Relaxed structures: PbSnSTe

In PbSnSTe, every Pb atom was replaced by Ge or Hg. Each began in the structure of PbSnSTe, and the atoms and the lattice relaxed within its symmetry.

PbSnSTe (C2/m), relaxed in r2SCAN (our DFT code):
{"group": "C2/m", "cell": {"a": 14.402, "b": 4.369, "c": 7.58, "beta": 100.12}, "sites": [["Pb", "4i", 0.1385, 0.5, 0.3776], ["S", "4i", 0.2499, 0.5, 0.7672], ["Sn", "4i", 0.1375, 0, 0.8829], ["Te", "2b", 0, 0.5, 0], ["Te", "2c", 0, 0, 0.5]]}

PbSnSTe (C2/m), relaxed in PBEsol (our DFT code):
{"group": "C2/m", "cell": {"a": 14.219, "b": 4.311, "c": 7.478, "beta": 100.14}, "sites": [["Pb", "4i", 0.1401, 0.5, 0.3787], ["S", "4i", 0.2486, 0.5, 0.7651], ["Sn", "4i", 0.1371, 0, 0.881], ["Te", "2b", 0, 0.5, 0], ["Te", "2c", 0, 0, 0.5]]}

PbSnSTe (C2/m), relaxed in SG4 (VASP):
{"group": "C2/m", "cell": {"a": 14.151, "b": 4.295, "c": 7.454, "beta": 100.16}, "sites": [["Pb", "4i", 0.1408, 0.5, 0.3788], ["S", "4i", 0.2485, 0.5, 0.7665], ["Sn", "4i", 0.1372, 0, 0.881], ["Te", "2b", 0, 0.5, 0], ["Te", "2c", 0, 0, 0.5]]}

PbSnSTe (C2/m), relaxed in HSE06 (our DFT code):
{"group": "C2/m", "cell": {"a": 14.411, "b": 4.359, "c": 7.558, "beta": 100.07}, "sites": [["Pb", "4i", 0.138, 0.5, 0.3772], ["S", "4i", 0.2499, 0.5, 0.766], ["Sn", "4i", 0.1377, 0, 0.8829], ["Te", "2b", 0, 0.5, 0], ["Te", "2c", 0, 0, 0.5]]}

PbSnSTe (C2/m), relaxed in HISS (our DFT code):
{"group": "C2/m", "cell": {"a": 14.373, "b": 4.351, "c": 7.543, "beta": 100.02}, "sites": [["Pb", "4i", 0.1371, 0.5, 0.3767], ["S", "4i", 0.249, 0, 0.2319], ["Sn", "4i", 0.1383, 0, 0.8843], ["Te", "2b", 0, 0.5, 0], ["Te", "2c", 0, 0, 0.5]]}

PbSnSTe (C2/m), relaxed in LDA (SIESTA):
{"group": "C2/m", "cell": {"a": 14.162, "b": 4.291, "c": 7.443, "beta": 100.15}, "sites": [["Pb", "4i", 0.1404, 0.5, 0.3792], ["S", "4i", 0.2484, 0.5, 0.7637], ["Sn", "4i", 0.1367, 0, 0.8803], ["Te", "2b", 0, 0.5, 0], ["Te", "2c", 0, 0, 0.5]]}

GeSnSTe (C2/m), unstable to distortion according to a learned potential, relaxed in r2SCAN (our DFT code):
{"group": "C2/m", "cell": {"a": 13.484, "b": 4.169, "c": 7.525, "beta": 100.27}, "sites": [["Ge", "4i", 0.142, 0.5, 0.3957], ["S", "4i", 0.246, 0.5, 0.7001], ["Sn", "4i", 0.1371, 0, 0.8653], ["Te", "2b", 0, 0.5, 0], ["Te", "2c", 0, 0, 0.5]]}

GeSnSTe (C2/m), unstable to distortion according to a learned potential, relaxed in PBEsol (our DFT code):
{"group": "C2/m", "cell": {"a": 13.307, "b": 4.108, "c": 7.343, "beta": 101.14}, "sites": [["Ge", "4i", 0.139, 0.5, 0.3886], ["S", "4i", 0.2486, 0, 0.2914], ["Sn", "4i", 0.143, 0, 0.8739], ["Te", "2b", 0, 0.5, 0], ["Te", "2c", 0, 0, 0.5]]}

GeSnSTe (C2/m), unstable to distortion according to a learned potential, relaxed in HSE06 (our DFT code):
{"group": "C2/m", "cell": {"a": 13.483, "b": 4.161, "c": 7.489, "beta": 100.4}, "sites": [["Ge", "4i", 0.1422, 0.5, 0.3951], ["S", "4i", 0.2469, 0.5, 0.7015], ["Sn", "4i", 0.1372, 0, 0.8663], ["Te", "2b", 0, 0.5, 0], ["Te", "2c", 0, 0, 0.5]]}

GeSnSTe (C2/m), unstable to distortion according to a learned potential, relaxed in HISS (our DFT code):
{"group": "C2/m", "cell": {"a": 13.472, "b": 4.165, "c": 7.53, "beta": 100.05}, "sites": [["Ge", "4i", 0.1436, 0.5, 0.3985], ["S", "4i", 0.2445, 0.5, 0.6974], ["Sn", "4i", 0.1342, 0, 0.8629], ["Te", "2b", 0, 0.5, 0], ["Te", "2c", 0, 0, 0.5]]}

HgSnSTe (C2/m), unstable to distortion according to a learned potential, relaxed in PBEsol (our DFT code):
{"group": "C2/m", "cell": {"a": 13.703, "b": 4.166, "c": 7.172, "beta": 99.11}, "sites": [["Hg", "4i", 0.1317, 0.5, 0.3779], ["S", "4i", 0.248, 0, 0.2511], ["Sn", "4i", 0.1414, 0, 0.8762], ["Te", "2b", 0, 0.5, 0], ["Te", "2c", 0, 0, 0.5]]}

HgSnSTe (C2/m), unstable to distortion according to a learned potential, relaxed in SG4 (VASP):
{"group": "C2/m", "cell": {"a": 13.646, "b": 4.159, "c": 7.143, "beta": 99.18}, "sites": [["Hg", "4i", 0.1322, 0.5, 0.3788], ["S", "4i", 0.2484, 0, 0.2501], ["Sn", "4i", 0.1415, 0, 0.8767], ["Te", "2b", 0, 0.5, 0], ["Te", "2c", 0, 0, 0.5]]}

HgSnSTe (C2/m), unstable to distortion according to a learned potential, relaxed in LDA (SIESTA):
{"group": "C2/m", "cell": {"a": 13.667, "b": 4.135, "c": 7.079, "beta": 99.12}, "sites": [["Hg", "4i", 0.1333, 0.5, 0.3798], ["S", "4i", 0.2465, 0, 0.2636], ["Sn", "4i", 0.1423, 0, 0.8772], ["Te", "2b", 0, 0.5, 0], ["Te", "2c", 0, 0, 0.5]]}

HgSnSTe (C2/m), held on the lattice of PbSnSTe, relaxed in r2SCAN (our DFT code):
{"group": "C2/m", "cell": {"a": 14.402, "b": 4.369, "c": 7.581, "beta": 100.12}, "sites": [["Hg", "4i", 0.1105, 0.5, 0.3642], ["S", "4i", 0.2466, 0.5, 0.7904], ["Sn", "4i", 0.1441, 0, 0.8849], ["Te", "2b", 0, 0.5, 0], ["Te", "2c", 0, 0, 0.5]]}

HgSnSTe (C2/m), held on the lattice of PbSnSTe, relaxed in PBEsol (our DFT code):
{"group": "C2/m", "cell": {"a": 14.211, "b": 4.308, "c": 7.478, "beta": 100.17}, "sites": [["Hg", "4i", 0.1207, 0.5, 0.3686], ["S", "4i", 0.2498, 0.5, 0.7708], ["Sn", "4i", 0.1432, 0, 0.8806], ["Te", "2b", 0, 0.5, 0], ["Te", "2c", 0, 0, 0.5]]}

HgSnSTe (C2/m), held on the lattice of PbSnSTe, relaxed in HSE06 (our DFT code):
{"group": "C2/m", "cell": {"a": 14.406, "b": 4.359, "c": 7.561, "beta": 100.08}, "sites": [["Hg", "4i", 0.1077, 0.5, 0.362], ["S", "4i", 0.2466, 0.5, 0.7901], ["Sn", "4i", 0.145, 0, 0.8864], ["Te", "2b", 0, 0.5, 0], ["Te", "2c", 0, 0, 0.5]]}

HgSnSTe (C2/m), held on the lattice of PbSnSTe, relaxed in HISS (our DFT code):
{"group": "C2/m", "cell": {"a": 14.37, "b": 4.35, "c": 7.546, "beta": 100.06}, "sites": [["Hg", "4i", 0.1058, 0.5, 0.3613], ["S", "4i", 0.2467, 0.5, 0.7922], ["Sn", "4i", 0.1455, 0, 0.8873], ["Te", "2b", 0, 0.5, 0], ["Te", "2c", 0, 0, 0.5]]}
